Crystal record: Cs2SrSe2O8 (R-3m)

Cs2SrSe2O8 was built from Rb2SrSe2O8 (R-3m) by replacing Rb by Cs.

We optimised the atoms and lattice with plane-wave HSE06 in our DFT code, keeping the symmetry. For comparison we relaxed it with r2SCAN (our DFT code), the hybrid r2SCAN0+SOC (our DFT code) and the machine-learned potential MACE-MPA-0.

Computing times, on virtual CPUs of a shared AMD EPYC server
Method | k-points | One run
HSE06 (our DFT code) | 6×6×6 | 35 s on 8 CPUs
r2SCAN (our DFT code) | 6×6×6 | 66 s on 1 CPU
MS1 (VASP) | 6×6×6 | not given
SCAN (GPAW) | 6×6×6 | not given
r2SCAN0+SOC (our DFT code) | 3×3×3 | 1.8 min on 6 CPUs
MACE-MPA-0 | n/a | under 1 s on 1 CPU
One run is the wall time to compute the 13-atom cell from scratch, at fixed geometry with those k-points, plus any analysis of its bands, orbitals and charges, which differs between methods. Semilocal runs correct the energies, forces and stresses of r2SCAN0+SOC (our DFT code) for a coarse k-mesh, and a single run's time leaves them out.

r2SCAN0 is a global hybrid on r2SCAN. r2SCAN0 typically makes a semiconductor's gap 0.7 eV too wide.

The crystal is trigonal, R-3m (No. 166, hexagonal axes), with a = 5.926 Å, c = 23.517 Å. Its sites are O 6c (0, 0, 0.3220), 18h (0.1820, 0.3639, 0.0809); Se 6c (0, 0, 0.3911); Cs 6c (0, 0, 0.2012); Sr 3a (0, 0, 0). Sr has 6 O at 2.67 Å; Se has 4 O at 1.62 to 1.65 Å.

Property | Method and value
Band gap (eV) | HSE06 gives 6.16, r2SCAN gives 4.86, r2SCAN0+SOC gives 7.59
Formation energy (eV/atom) | HSE06 gives −1.563, r2SCAN gives −1.685, MACE-MPA-0 gives −1.673
Volume per atom (Å³) | HSE06 gives 18.34, r2SCAN gives 17.87, r2SCAN0+SOC gives 17.63, MACE-MPA-0 gives 19.02
Harmonic-mean electron mass (m_e) | r2SCAN gives 0.508

At 0 K, HSE06 finds it unstable, with imaginary vibration at the zone centre (down to 50i cm⁻¹).